Relaxed structures: AgTlS

In AgTlS, every Ag atom was replaced by Li or Na. Each began in the structure of AgTlS, and the atoms and the lattice relaxed within its symmetry.

AgTlS (P4/nmm), relaxed in LDA (GPAW):
{"group": "P4/nmm", "origin": 2, "cell": {"a": 4.071, "c": 7.762}, "sites": [["Ag", "2a", 0.25, 0.75, 0], ["S", "2c", 0.25, 0.25, 0.2123], ["Tl", "2c", 0.25, 0.25, 0.6505]]}

AgTlS (P4/nmm), relaxed in vdW-DF2 (VASP):
{"group": "P4/nmm", "origin": 2, "cell": {"a": 4.397, "c": 8.431}, "sites": [["Ag", "2a", 0.25, 0.75, 0], ["S", "2c", 0.25, 0.25, 0.2102], ["Tl", "2c", 0.25, 0.25, 0.654]]}

LiTlS (P4/nmm), relaxed in rev-vdW-DF2 (VASP):
{"group": "P4/nmm", "origin": 2, "cell": {"a": 3.956, "c": 8.311}, "sites": [["Li", "2a", 0.25, 0.75, 0], ["S", "2c", 0.25, 0.25, 0.1712], ["Tl", "2c", 0.25, 0.25, 0.658]]}

LiTlS (P4/nmm), relaxed in LDA (GPAW):
{"group": "P4/nmm", "origin": 2, "cell": {"a": 3.844, "c": 8.099}, "sites": [["Li", "2a", 0.25, 0.75, 0], ["S", "2c", 0.25, 0.25, 0.1772], ["Tl", "2c", 0.25, 0.25, 0.6525]]}

LiTlS (P4/nmm), relaxed in vdW-DF2 (VASP):
{"group": "P4/nmm", "origin": 2, "cell": {"a": 4.078, "c": 8.842}, "sites": [["Li", "2a", 0.25, 0.75, 0], ["S", "2c", 0.25, 0.25, 0.1602], ["Tl", "2c", 0.25, 0.25, 0.6686]]}

NaTlS (P4/nmm), unstable to distortion according to a learned potential, relaxed in r2SCAN+rVV10 (VASP):
{"group": "P4/nmm", "origin": 2, "cell": {"a": 4.681, "c": 6.767}, "sites": [["Na", "2a", 0.25, 0.75, 0], ["S", "2c", 0.25, 0.25, 0.2271], ["Tl", "2c", 0.25, 0.25, 0.6424]]}

NaTlS (P4/nmm), unstable to distortion according to a learned potential, relaxed in rev-vdW-DF2 (VASP):
{"group": "P4/nmm", "origin": 2, "cell": {"a": 4.698, "c": 6.858}, "sites": [["Na", "2a", 0.25, 0.75, 0], ["S", "2c", 0.25, 0.25, 0.2255], ["Tl", "2c", 0.25, 0.25, 0.641]]}

NaTlS (P4/nmm), unstable to distortion according to a learned potential, relaxed in LDA (GPAW):
{"group": "P4/nmm", "origin": 2, "cell": {"a": 4.575, "c": 6.634}, "sites": [["Na", "2a", 0.25, 0.75, 0], ["S", "2c", 0.25, 0.25, 0.2345], ["Tl", "2c", 0.25, 0.25, 0.647]]}

NaTlS (P4/nmm), unstable to distortion according to a learned potential, relaxed in vdW-DF2 (VASP):
{"group": "P4/nmm", "origin": 2, "cell": {"a": 4.827, "c": 7.134}, "sites": [["Na", "2a", 0.25, 0.75, 0], ["S", "2c", 0.25, 0.25, 0.2133], ["Tl", "2c", 0.25, 0.25, 0.6365]]}

NaTlS (P4/nmm), held on the lattice of AgTlS, relaxed in r2SCAN+rVV10 (VASP):
{"group": "P4/nmm", "origin": 2, "cell": {"a": 4.158, "c": 8.038}, "sites": [["Na", "2a", 0.25, 0.75, 0], ["S", "2c", 0.25, 0.25, 0.2135], ["Tl", "2c", 0.25, 0.25, 0.6332]]}

NaTlS (P4/nmm), held on the lattice of AgTlS, relaxed in rev-vdW-DF2 (VASP):
{"group": "P4/nmm", "origin": 2, "cell": {"a": 4.191, "c": 7.984}, "sites": [["Na", "2a", 0.25, 0.75, 0], ["S", "2c", 0.25, 0.25, 0.2163], ["Tl", "2c", 0.25, 0.25, 0.6329]]}

NaTlS (P4/nmm), held on the lattice of AgTlS, relaxed in LDA (GPAW):
{"group": "P4/nmm", "origin": 2, "cell": {"a": 4.071, "c": 7.762}, "sites": [["Na", "2a", 0.25, 0.75, 0], ["S", "2c", 0.25, 0.25, 0.2211], ["Tl", "2c", 0.25, 0.25, 0.63]]}

NaTlS (P4/nmm), held on the lattice of AgTlS, relaxed in vdW-DF2 (VASP):
{"group": "P4/nmm", "origin": 2, "cell": {"a": 4.397, "c": 8.432}, "sites": [["Na", "2a", 0.25, 0.75, 0], ["S", "2c", 0.25, 0.25, 0.2034], ["Tl", "2c", 0.25, 0.25, 0.6424]]}
